Computed properties of B6N5Sb (Cm)

B6N5Sb was derived from B6N5P (Cm; itself made from BN by substitution) by replacing P by Sb.

We optimised the atoms and lattice with plane-wave PBE+D3(BJ) in VASP, keeping the symmetry.

Computing times, on virtual CPUs of a shared server
Method | k-points | One run
PBE+D3(BJ) (VASP) | 12×12×12 | 3.7 min on 12 CPUs
r2SCAN+D3(BJ) (VASP) | 12×12×12 | 9.3 min on 16 CPUs
One run is the wall time to compute the 12-atom cell from scratch, at fixed geometry with those k-points, plus any analysis of its bands, orbitals and charges, which differs between methods.

An atom moved by 1.1 Å as the cell relaxed, so its bonds may not be those that it was built with. A machine-learned potential finds that this structure, once disturbed, distorts and gains at least 138 meV per atom. The density of states is a broadened average over interpolated bands, and can be 20% or more from the value at the Fermi level itself.

The crystal is monoclinic, Cm (No. 8), with a = 13.112 Å, b = 2.547 Å, c = 9.984 Å, β = 117.1°. Its sites are B 2a (0.8088, 0, 0.217), 2a (0.8921, 0, 0.861), 2a (0.1420, 0, 0.218), 2a (0.1575, 0, 0.740), 2a (0.4753, 0, 0.218), 2a (0.5481, 0, 0.845); N 2a (0.6969, 0, 0.216), 2a (0.6270, 0, 0.780), 2a (0.0314, 0, 0.220), 2a (0.0035, 0, 0.866), 2a (0.3644, 0, 0.219); Sb 2a (0.2530, 0, 0.601).

Formation energy (eV/atom): PBE+D3(BJ) gives −0.658
Volume per atom (Å³): PBE+D3(BJ) gives 12.37
Density of states within 0.4 eV of E_F (states/eV per atom): PBE+D3(BJ) gives 0.08

It has no band gap in PBE+D3(BJ), and the states at the Fermi level are mainly B p and Sb p. The tight-binding model GFN1-xTB disagrees on the volume per atom, giving 11.49 Å³.